Relaxed structures: W2MoO9

In W2MoO9, a fraction x of the W atoms was replaced by Te. Every composition used one cell of 12 atoms with 2 of these sites, and the atoms and the lattice relaxed.

Te2MoO9 (Cmmm), unstable to distortion according to a learned potential, relaxed in PBE (VASP):
{"group": "Cmmm", "cell": {"a": 5.399, "b": 16.189, "c": 3.818}, "sites": [["Mo", "2b", 0, 0.5, 0], ["O", "2c", 0, 0.5, 0.5], ["O", "4e", 0.25, 0.25, 0], ["O", "4j", 0, 0.1613, 0.5], ["O", "8p", 0.2489, 0.4173, 0], ["Te", "4i", 0, 0.1664, 0]]}
